Relaxed structures: La2Zn5Sn

One point defect at a time was put into La2Zn5Sn: Zn-on-Sn antisite; La interstitial. The perfect cell has 32 atoms. Its lattice was held, and the atoms relaxed.

A neutral Zn-on-Sn antisite in La2Zn5Sn (P21/m), 32-atom cell, relaxed in r2SCAN:
32
Lattice="2.2695 8.3605 0 -9.0767 -0.0004 0 -4.5384 -0.0002 9.1031" pbc="T T T"
La -2.3 8.347 0.024
La -6.776 8.358 0.014
Zn -2.269 2.606 0.107
Zn -6.808 2.522 0.194
Zn -6.803 5.276 0.999
Zn -2.274 5.279 1.008
Zn -6.802 1.023 2.276
Sn -2.269 0.96 2.276
La -9.068 3.482 2.276
La -4.547 3.489 2.276
Zn -0.006 6.64 2.276
Zn -4.535 6.824 2.276
Zn -2.274 5.279 3.544
Zn -6.803 5.276 3.552
Zn -6.808 2.522 4.358
Zn -2.269 2.606 4.445
La -2.3 8.347 4.528
La -6.776 8.358 4.538
Zn -9.068 5.719 4.666
Zn -4.547 5.772 4.651
Zn -9.047 3.072 5.543
Zn -4.569 3.076 5.533
Zn -6.807 1.726 6.803
La -2.27 4.875 6.795
Sn -9.077 7.404 6.801
Zn -11.345 1.726 6.852
La -6.808 4.875 6.86
Sn -4.538 7.404 6.853
Zn -9.107 3.076 8.122
Zn -4.508 3.073 8.112
Zn -4.529 5.719 8.989
Zn -9.085 5.771 9.004

A neutral Zn-on-Sn antisite in La2Zn5Sn (P21/m), 32-atom cell, relaxed in PBEsol:
32
Lattice="2.2458 8.2469 0 -8.9804 -0.0007 0 -4.4902 -0.0004 9.0083" pbc="T T T"
La -6.701 8.242 0.019
La -2.277 8.237 0.025
Zn -2.245 2.58 0.113
Zn -6.736 2.503 0.198
Zn -6.73 5.201 0.981
Zn -2.251 5.207 0.99
Zn -6.728 1.005 2.252
Sn -2.246 0.953 2.252
La -8.972 3.434 2.252
La -4.499 3.443 2.252
Zn -0.006 6.551 2.252
Zn -4.484 6.722 2.252
Zn -6.73 5.201 3.523
Zn -2.251 5.207 3.514
Zn -6.736 2.503 4.306
Zn -2.245 2.58 4.391
La -6.701 8.242 4.485
La -2.277 8.237 4.479
Zn -8.974 5.634 4.625
Zn -4.496 5.681 4.615
Zn -8.954 3.026 5.484
Zn -4.517 3.035 5.472
Zn -6.735 1.702 6.733
La -2.246 4.811 6.729
Sn -8.981 7.3 6.73
Zn -11.225 1.701 6.78
La -6.736 4.81 6.784
Sn -4.49 7.3 6.783
Zn -9.007 3.035 8.041
Zn -4.464 3.026 8.029
Zn -4.484 5.635 8.888
Zn -8.986 5.681 8.897

A neutral La interstitial in La2Zn5Sn (P21/m), 32-atom cell, relaxed in r2SCAN:
33
Lattice="2.2695 8.3605 0 -9.0767 -0.0004 0 -4.5384 -0.0002 9.1031" pbc="T T T"
Zn -6.742 2.403 0.03
Zn -4.613 5.87 0.008
Zn 0.067 5.904 0.001
Zn -2.278 2.677 0.115
Zn -6.83 4.761 0.636
Zn -2.267 5.158 0.868
Sn -6.798 0.956 2.276
Sn -2.281 1.026 2.276
La -9.071 3.454 2.276
La -4.55 3.483 2.276
Zn -3.674 6.724 2.276
Zn -0.852 6.734 2.276
La -6.826 7.054 2.276
Zn -2.267 5.158 3.683
Zn -6.83 4.761 3.916
Zn -2.278 2.677 4.437
Zn -6.742 2.403 4.522
Zn -4.613 5.87 4.544
La -4.512 0.036 4.601
Zn -9.01 5.903 4.551
La -9.114 0.28 4.882
Zn -9.01 3.305 5.465
Zn -4.553 3.108 5.607
Zn -11.411 1.729 6.768
La -2.259 4.953 6.765
Sn -9.081 7.374 6.841
Sn -4.543 7.374 6.814
Zn -6.873 1.73 6.887
La -6.797 4.952 6.89
Zn -9.091 3.108 8.047
Zn -4.472 3.305 8.19
La -4.576 0.281 8.772
La -9.05 0.036 9.054

A neutral La interstitial in La2Zn5Sn (P21/m), 32-atom cell, relaxed in PBEsol:
33
Lattice="2.2458 8.2469 0 -8.9804 -0.0007 0 -4.4902 -0.0004 9.0083" pbc="T T T"
Zn -6.676 2.36 0.027
Zn -4.567 5.795 0.012
Zn 0.073 5.838 0.008
Zn -2.256 2.63 0.119
Zn -6.758 4.696 0.652
Zn -2.239 5.076 0.846
Sn -6.715 0.953 2.252
Sn -2.265 1.011 2.252
La -8.98 3.407 2.252
La -4.498 3.44 2.252
Zn -3.632 6.639 2.252
Zn -0.844 6.652 2.252
La -6.748 6.984 2.252
Zn -2.239 5.076 3.658
Zn -6.758 4.696 3.853
Zn -2.256 2.63 4.385
Zn -6.676 2.36 4.478
Zn -8.908 5.837 4.496
Zn -4.568 5.795 4.493
La -4.465 0.04 4.567
La -9.014 0.264 4.821
Zn -8.927 3.263 5.403
Zn -4.502 3.083 5.536
Zn -11.281 1.695 6.688
La -2.237 4.88 6.706
Sn -4.493 7.262 6.741
Zn -6.791 1.695 6.824
La -6.728 4.879 6.807
Sn -8.983 7.261 6.772
Zn -8.992 3.082 7.976
Zn -4.437 3.264 8.11
La -4.524 0.264 8.691
La -8.955 0.04 8.946
